Relaxed structures: TiReSe4

In TiReSe4, every Se atom was replaced by S or Te. Each began in the structure of TiReSe4, and the atoms and the lattice relaxed within its symmetry.

TiReS4 (P-6m2), held on the lattice of TiReSe4, spin-polarized, relaxed in rev-vdW-DF2 (VASP):
{"group": "P-6m2", "cell": {"a": 3.429, "c": 12.413}, "sites": [["Re", "1c", "1/3", "2/3", 0], ["S", "2h", "1/3", "2/3", 0.38], ["S", "2i", "2/3", "1/3", 0.1148], ["Ti", "1f", "2/3", "1/3", 0.5]]}
